Relaxed structures: MnVBi2

Films of MnVBi2 with (11-20) faces were cut to different thicknesses. Each has the bulk's composition, and bare surfaces. The in-plane lattice was held at the bulk's, and all atoms relaxed.

The (11-20) surface of MnVBi2 (P-3m1), 4.2 Å film, spin-polarized, relaxed in PBE (GPAW):
8
Lattice="6.0252 0 0 0 7.2723 0 0 0 15.0998" pbc="T T F"
Bi 1.508 1.818 6.028
Bi 4.517 5.455 6.028
V 0 3.636 7.549
Mn 3.013 3.636 7.549
V 0 0 7.551
Mn 3.013 0 7.55
Bi 4.517 1.819 9.072
Bi 1.508 5.454 9.072

The (11-20) surface of MnVBi2 (P-3m1), 6.3 Å film, spin-polarized, relaxed in PBE (GPAW):
12
Lattice="6.0252 0 0 0 7.2723 0 0 0 17.1995" pbc="T T F"
Bi 1.493 1.258 6.44
Bi 4.533 6.014 6.44
Mn 3.013 3.636 6.56
V 0 3.636 6.894
V 0 0 8.6
Mn 3.013 0 8.6
Bi 4.37 2.295 8.6
Bi 1.655 4.977 8.6
V 0 3.636 10.306
Mn 3.013 3.636 10.64
Bi 1.493 1.258 10.759
Bi 4.533 6.014 10.759

The (11-20) surface of MnVBi2 (P-3m1), 8.4 Å film, spin-polarized, relaxed in PBE (GPAW):
16
Lattice="6.0252 0 0 0 7.2723 0 0 0 19.2993" pbc="T T F"
Bi 1.524 1.351 6.273
Bi 4.501 5.921 6.273
Mn 3.013 3.636 6.842
V 0 3.636 6.966
V 0 0 8.246
Mn 3.013 0 8.294
Bi 4.506 2.366 8.853
Bi 1.52 4.907 8.853
Bi 1.52 1.271 10.446
Bi 4.506 6.002 10.446
Mn 3.013 3.636 11.005
V 0 3.636 11.053
V 0 0 12.333
Mn 3.013 0 12.458
Bi 4.501 2.285 13.026
Bi 1.524 4.987 13.026
